PdNiTe2Se2 (P2)

PdNiTe2Se2 was built from PdNiTe4 (P2/m; itself made from NiTe2 by substitution) by making a 2 + 2 superlattice of Te and Se (010) planes ({11-20} on the underlying hexagonal axes).

PBEsol: plane-wave DFT (Quantum ESPRESSO), gave the structure
PET-OMat-S: machine-learned potential, relaxed for itself

Computing times, on virtual CPUs of a shared server
Method | k-points | One run
PBEsol (Quantum ESPRESSO) | 7×5×4 | 5.5 min on 16 CPUs
r2SCAN (VASP) | 7×5×4 | not given
PET-OMat-S | n/a | under 1 s on 1 CPU
One run is the wall time to compute the 12-atom cell from scratch, at fixed geometry with those k-points, plus any analysis of its bands, orbitals and charges, which differs between methods.

The density of states is a broadened average over interpolated bands, and can be 20% or more from the value at the Fermi level itself. The properties listed below are for a state with no moment on Ni.

data_PdNiTe2Se2
_symmetry_space_group_name_H-M 'P2'
_symmetry_Int_Tables_number 3
_cell_length_a 4.974
_cell_length_b 7.526
_cell_length_c 6.659
_cell_angle_alpha 90
_cell_angle_beta 91.48
_cell_angle_gamma 90
loop_
_atom_site_label
_atom_site_fract_x
_atom_site_fract_y
_atom_site_fract_z
Ni1 0 0.7346 0.5
Ni2 0 0.2636 0.5
Pd1 0 0.9878 0
Pd2 0 0.5145 0
Se1 0.2545 0.7494 0.2006
Te1 0.2751 0.2539 0.1823
Te2 0.2656 0.9971 0.6588
Se2 0.2431 0.4993 0.669

At 0 K, PET-OMat-S finds no imaginary vibration in a supercell of 48 atoms.

Formation energy (eV/atom): PBEsol gives −0.280, PET-OMat-S gives −0.273
Volume per atom (Å³): PBEsol gives 20.77, PET-OMat-S gives 22.01
Bulk modulus (GPa): PET-OMat-S gives 50
Density of states within 0.4 eV of E_F (states/eV per atom): PBEsol gives 0.49

It has no band gap in PBEsol.